LaO3 (Cmcm)

The starting structure is a calculated one from the Alexandria database (agm005489928).

Our DFT code relaxed the cell in r2SCAN, with our DFT code's soft PAW datasets, plane waves to 500 eV, Gaussian smearing of 0.1 eV. A copy was also relaxed with PBEsol (our DFT code), the machine-learned potential MACE-MPA-0 and the hybrid HSE06 (our DFT code).

Computing times, on virtual CPUs of a shared AMD EPYC server
Method | k-points | One run
r2SCAN (our DFT code) | 9×9×9 | 52 s on 1 CPU
r2SCAN (VASP) | 9×9×9 | not given
PBEsol (our DFT code) | 9×9×9 | 38 s on 1 CPU
r2SCAN (our DFT code, second run) | 9×9×9 | 56 s on 1 CPU
mBEEF (VASP) | 9×9×9 | not given
HSE06 (our DFT code) | 7×7×7 | 76 s on 4 CPUs
MACE-MPA-0 | n/a | under 1 s on 1 CPU
One run is the wall time to compute the 8-atom cell from scratch, at fixed geometry with those k-points, plus any analysis of its bands, orbitals and charges, which differs between methods.

The density of states is a broadened average over interpolated bands, and can be 20% or more from the value at the Fermi level itself. A review of the runs doubts the band gap, density of states, formation energy and volume per atom from PBEsol (our DFT code), r2SCAN (our DFT code), r2SCAN (our DFT code, second run), mBEEF (VASP) and HSE06 (our DFT code), as a missing or small moment may come from starting with too little spin, or none.

The crystal is orthorhombic (Cmcm). Its primitive cell in JSON:
{"lattice_angstrom": [[4.077, 0.0, -0.0867], [0.0, 4.1976, 0.0], [-1.9051, 0.0, 6.317]], "species": ["O", "O", "O", "O", "O", "O", "La", "La"], "fractional": [[0.3002, 0.75, 0.9235], [0.6998, 0.25, 0.0765], [0.6233, 0.75, 0.9235], [0.3767, 0.25, 0.0765], [0.7444, 0.75, 0.4887], [0.2556, 0.25, 0.5113], [0.1534, 0.75, 0.3067], [0.8466, 0.25, 0.6933]]}

Property | Method and value
Formation energy (eV/atom) | r2SCAN gives −2.280, PBEsol gives −2.198, MACE-MPA-0 gives −2.322, HSE06 gives −2.057
Volume per atom (Å³) | r2SCAN gives 13.43, PBEsol gives 13.10, MACE-MPA-0 gives 13.65, HSE06 gives 13.44
Bulk modulus (GPa) | PBEsol gives 108
Density of states at E_F (states/eV per atom) | r2SCAN gives 0.16, PBEsol gives 0.17
Shear modulus (GPa) | PBEsol gives 35
Debye temperature from elasticity (K) | PBEsol gives 345

It has no band gap in r2SCAN, and the states at the Fermi level are mainly O p.

At 0 K, r2SCAN finds it unstable, with imaginary vibration at the zone centre (down to 179i cm⁻¹), though PBEsol finds no imaginary vibration at the zone centre.